Crystal record: AcAgOSe (P4/nmm)

The starting structure is a calculated one from the Alexandria database (agm005191289).

Our DFT code relaxed the cell in r2SCAN, with our DFT code's soft PAW datasets, plane waves to 590 eV, Gaussian smearing of 0.02 eV. That geometry also served for the hybrid HSE06 (our DFT code). A copy was also relaxed with PBEsol (our DFT code) and the machine-learned potential MACE-MPA-0+D3(BJ).

Computing times, on virtual CPUs of a shared AMD EPYC server
Method | k-points | One run
r2SCAN (our DFT code) | 6×6×3 | 51 s on 1 CPU
PBEsol (our DFT code) | 6×6×3 | 37 s on 1 CPU
HLE17 (VASP) | 6×6×3 | not given
r2SCAN+D3(BJ) (our DFT code) | 6×6×3 | 29 s on 1 CPU
HSE06 (our DFT code) | 3×3×2 | 59 s on 1 CPU
HISS (our DFT code) | 3×3×2 | 65 s on 1 CPU
MACE-MPA-0+D3(BJ) | n/a | under 1 s on 1 CPU
One run is the wall time to compute the 8-atom cell from scratch, at fixed geometry with those k-points, plus any analysis of its bands, orbitals and charges, which differs between methods.

Spin-orbit coupling is left out of the properties listed below, though the crystal holds Ac.

The crystal is tetragonal (P4/nmm). Its primitive cell in POSCAR format:
AcAgOSe
1.0
0 -2.9998 2.9998
0 2.9998 2.9998
-9.5075 0 0
O Se Ag Ac
2 2 2 2
Direct
0 0 0.5
0.5 0.5 0.5
0.5 0 0.8122
0 0.5 0.1878
0 0 0
0.5 0.5 0
0.5 0 0.3657
0 0.5 0.6343

Ac has 4 O at 2.48 Å.

Band gap (eV): r2SCAN gives 1.47, HSE06 gives 1.97, PBEsol gives 0.96
Formation energy (eV/atom): r2SCAN gives −2.217, PBEsol gives −2.016, MACE-MPA-0+D3(BJ) gives −2.108
Volume per atom (Å³): r2SCAN gives 21.39, PBEsol gives 20.39, MACE-MPA-0+D3(BJ) gives 19.99
Mean static permittivity: r2SCAN gives 19.5
Bulk modulus (GPa): PBEsol gives 73, MACE-MPA-0+D3(BJ) gives 83
Harmonic-mean electron mass (m_e): r2SCAN gives 0.223, PBEsol gives 0.168
Harmonic-mean hole mass (m_e): r2SCAN gives 0.48, PBEsol gives 0.35
Long-wavelength refractive index: r2SCAN gives 2.52

In r2SCAN the gap is direct.

At 0 K, r2SCAN finds no imaginary vibration at the zone centre.